Relaxed structures: NbMoC2

The amount of Ta in NbMoC2 was varied, by putting it in place of one Nb atom in cells of 36 and 16 atoms. In each cell the atoms and the lattice relaxed.

Ta substituting for Nb in NbMoC2 (P-3m1), 11.1% Ta, relaxed in r2SCAN (VASP):
{"group": "R-3m", "cell": {"a": 9.062, "c": 16.947}, "sites": [["C", "18h", 0.1107, 0.2214, 0.0855], ["C", "18h", 0.111, 0.5555, 0.0863], ["C", "18h", 0.1111, 0.2221, 0.7528], ["Mo", "3b", 0, 0, 0.5], ["Mo", "6c", 0, 0, 0.1663], ["Mo", "18g", 0, 0.3341, 0.5], ["Nb", "6c", 0, 0, 0.3334], ["Nb", "18f", 0, 0.3345, 0], ["Ta", "3a", 0, 0, 0]]}

Ta substituting for Nb in NbMoC2 (P-3m1), 11.1% Ta, relaxed in PBEsol (GPAW):
{"group": "R-3m", "cell": {"a": 8.913, "c": 17.044}, "sites": [["C", "18h", 0.1109, 0.2218, 0.0859], ["C", "18h", 0.1111, 0.2222, 0.7528], ["C", "18h", 0.1111, 0.2222, 0.4196], ["Mo", "3b", 0, 0, 0.5], ["Mo", "6c", 0, 0, 0.1665], ["Mo", "18g", 0, 0.3337, 0.5], ["Nb", "6c", 0, 0, 0.3334], ["Nb", "18f", 0, 0.3339, 0], ["Ta", "3a", 0, 0, 0]]}

Ta substituting for Nb in NbMoC2 (P-3m1), 25% Ta, relaxed in r2SCAN (VASP):
{"group": "P-3m1", "cell": {"a": 6.042, "c": 5.645}, "sites": [["C", "2d", "1/3", "2/3", 0.7411], ["C", "6i", 0.166, 0.332, 0.2571], ["Mo", "1b", 0, 0, 0.5], ["Mo", "3f", 0, 0.5, 0.5], ["Nb", "3e", 0, 0.5, 0], ["Ta", "1a", 0, 0, 0]]}

Ta substituting for Nb in NbMoC2 (P-3m1), 25% Ta, relaxed in PBEsol (GPAW):
{"group": "P-3m1", "cell": {"a": 5.937, "c": 5.689}, "sites": [["C", "2d", "1/3", "2/3", 0.7415], ["C", "6i", 0.1664, 0.3327, 0.2576], ["Mo", "1b", 0, 0, 0.5], ["Mo", "3f", 0, 0.5, 0.5], ["Nb", "3e", 0, 0.5, 0], ["Ta", "1a", 0, 0, 0]]}
